Er2MnC4 (Ibam)

The starting structure is Materials Project mp-9267.

Method
VASP relaxed the atoms and the lattice in PBE, with PBE PAW potentials (C, Mn_pv, Er_3), a 520 eV cutoff, Gaussian smearing of 0.1 eV and 6×6×6 k-points along the computed cell's own vectors. The spins are collinear and spin–orbit coupling is left out, so no moment has an orbital part. An atom's moment is the part within a sphere round it, so the atoms' moments needn't add up to the cell's. In a test, such moments on V to Ni lay typically 0.2 to 0.4 μB from measured ordered moments. In a test, a search of spin orders like the one below ended with antiparallel spins for three in four known antiferromagnets, and with parallel ones for seven in eight ferromagnets.

Computing times, on virtual CPUs of a shared Intel Xeon server
Method | k-points | Work | Runs | Total CPU time
PBE (VASP) | 6×6×6 | 1 cell of 14 atoms, relaxed | 6 | 4.5 h
A total includes any relaxation, mostly from another method's geometry, and further runs for band edges, spin states, other properties or references, whose cells and meshes can differ.

The 4f electrons of Er are frozen in the core, as in Er³⁺, so no computed moment includes theirs. By Hund's rules the free ion has 9 μB, from spin and orbit together, and a crystal's field can lower that. The PBE formation energy is against the pure elements, each relaxed by the same method, and has no fitted corrections. In a test on known compounds, such values lay typically 0.05 eV per atom from measured enthalpies, and over 0.18 in one case of ten. It doesn't show whether the crystal is stable against other compounds.

Structure
The crystal is orthorhombic, Ibam (No. 72), with a = 7.535 Å, b = 9.445 Å, c = 5.002 Å. These and the sites are of the conventional cell, and the computed one has 14 atoms.

Element | Site | Position | Spin moment in PBE, without the 4f electrons of Er (μB)
C | 8j | 0.3287, 0.4206, 0 | −0.03
C | 8j | 0.1570, 0.3707, 0 | 0.03
Mn | 4a | 0, 0, 1/4 | 0.91
Er | 8j | 0.3453, 0.1449, 0 | −0.02

Results
Property | Method and value
Net spin moment of the 14-atom cell, without the 4f electrons of Er | PBE gives 1.71 μB
Formation energy | PBE gives −0.282 eV/atom
Volume | PBE gives 12.71 Å³ per atom

In PBE the state given has parallel spins, and no gap or one of under 0.1 eV. Its spins started with sizes of 4 μB on Mn. The crystal was first relaxed from a start with parallel spins, and two other patterns of signs were then tried at that geometry. The first state is the one given. The nearest other had antiparallel spins that cancel, and lay 12 meV per atom of Mn above it. An order that wasn't tried may lie lower. The relaxation kept the symmetry of the atoms and their starting spins. Any distortions of under 0.02 Å were then averaged out.